Computed properties of ZrNi5As (P4/mmm)

ZrNi5As was modelled from ZrPd5As (P4/mmm) by replacing Pd by Ni.

The geometry is from r2SCAN (our DFT code, 500 eV cutoff) under symmetry constraints. Single-point runs followed with the hybrid HSE06 (our DFT code). Values from PBEsol (our DFT code) follow a separate relaxation.

Computing times, on virtual CPUs of a shared AMD EPYC server
Method | k-points | One run
r2SCAN (our DFT code) | 9×9×5 | 33 s on 1 CPU
PBEsol (our DFT code) | 9×9×5 | 25 s on 1 CPU
r2SCAN+rVV10 (VASP) | 9×9×5 | not given
OFR2 (VASP) | 9×9×5 | not given
HSE06 (our DFT code) | 7×7×4 | 57 s on 2 CPUs
PBEsol+DMFT (w2dynamics) | 12×12×6 | not given
One run is the wall time to compute the 7-atom cell from scratch, at fixed geometry with those k-points, plus any analysis of its bands, orbitals and charges, which differs between methods. DMFT's k-points and times are for primitive cells, which can have fewer atoms, and one run covers its bands and all the iterations of its loop.

The properties listed below are for a state with no moment on Ni. The resistivity is only the part that phonons cause in a perfect, ordered crystal, by the Boltzmann equation with harmonic phonons and no thermal expansion. In tests, half of 74 compounds measured 1.1 to 2 times r2SCAN's value, or 1.2 to 2.1 times PBEsol's, in part from their defects. A quarter measured more, carbides often several times as much, and a few about a third less than was computed. The mean over directions is the inverse of the mean conductivity, and is near a polycrystal's value. HSE06 tends to make a metal's bands too wide and its moments too large, so a GGA is often nearer to measurement. The density of states is a broadened average over interpolated bands, and can be 20% or more from the value at the Fermi level itself.

Property | r2SCAN | HSE06 | PBEsol
Formation energy (eV/atom) | −0.317 | n/a | −0.353
Volume per atom (Å³) | 13.06 | n/a | 12.87
Resistivity from phonons at 300 K (mean over directions), in μΩ cm | 36.0 | n/a | 35.9
Bulk modulus (GPa) | n/a | n/a | 181
Density of states at E_F (states/eV per atom) | 0.47 | 0.34 | 0.48
Shear modulus (GPa) | n/a | n/a | 54

It has no band gap in r2SCAN, and the states at the Fermi level are mainly Ni d. It has none in HSE06 either. Dynamical mean-field theory (PBEsol+DMFT in w2dynamics; U = 8.5 eV and J = 0.93 eV on Ni d; a static U of 2 eV on As p) describes the paramagnet at 600 K. Such results depend on U and J, and some true Mott insulators stay metals. The paramagnet is a Fermi liquid. It has a mass enhancement of 1.3 and no large unscreened d moment.

At 0 K, r2SCAN finds no imaginary vibration in a supercell of 126 atoms.

The crystal is tetragonal (P4/mmm). Its primitive cell in extended XYZ format, in Å:
7
Lattice="3.7323 0 0 0 3.7323 0 0 0 6.5635" pbc="T T T"
As 1.866 1.866 3.282
Zr 0 0 0
Ni 1.866 1.866 0
Ni 0 1.866 1.868
Ni 0 1.866 4.695
Ni 1.866 0 1.868
Ni 1.866 0 4.695